Relaxed structures: CdSnO3

Biaxial strain was applied to CdSnO3 in the (100) plane. Positive strain is tensile. Indices refer to the conventional cell of the ordered crystal (C2/m). The atoms and the rest of the lattice relaxed, so that the only stress is the imposed one.

CdSnO3 (C2/m), +0.8% biaxial strain in the (100) plane, relaxed in PBEsol (VASP):
{"group": "C2/m", "cell": {"a": 11.913, "b": 3.283, "c": 7.398, "beta": 106.72}, "sites": [["Cd", "4i", 0.1358, 0.5, 0.3558], ["O", "4i", 0.0447, 0.5, 0.811], ["O", "4i", 0.1641, 0, 0.5655], ["O", "4i", 0.2149, 0, 0.1234], ["Sn", "4i", 0.1527, 0, 0.8304]]}

CdSnO3 (C2/m), +1.6% biaxial strain in the (100) plane, relaxed in PBEsol (VASP):
{"group": "C2/m", "cell": {"a": 11.858, "b": 3.309, "c": 7.457, "beta": 106.84}, "sites": [["Cd", "4i", 0.1349, 0.5, 0.3604], ["O", "4i", 0.0453, 0.5, 0.8083], ["O", "4i", 0.1653, 0, 0.5676], ["O", "4i", 0.2144, 0, 0.1218], ["Sn", "4i", 0.1538, 0, 0.831]]}

CdSnO3 (C2/m), +2.4% biaxial strain in the (100) plane, relaxed in PBEsol (VASP):
{"group": "C2/m", "cell": {"a": 11.816, "b": 3.335, "c": 7.515, "beta": 107.03}, "sites": [["Cd", "4i", 0.1339, 0.5, 0.3648], ["O", "4i", 0.046, 0.5, 0.8053], ["O", "4i", 0.1667, 0, 0.5695], ["O", "4i", 0.2139, 0, 0.1199], ["Sn", "4i", 0.1551, 0, 0.8313]]}

CdSnO3 (C2/m), +2.4% biaxial strain in the (100) plane, other dimensions held, relaxed in PBEsol (VASP):
{"group": "C2/m", "cell": {"a": 12.002, "b": 3.335, "c": 7.515, "beta": 107.04}, "sites": [["Cd", "4i", 0.1332, 0.5, 0.3645], ["O", "4i", 0.047, 0.5, 0.801], ["O", "4i", 0.1691, 0, 0.5695], ["O", "4i", 0.2145, 0, 0.1193], ["Sn", "4i", 0.1558, 0, 0.8303]]}
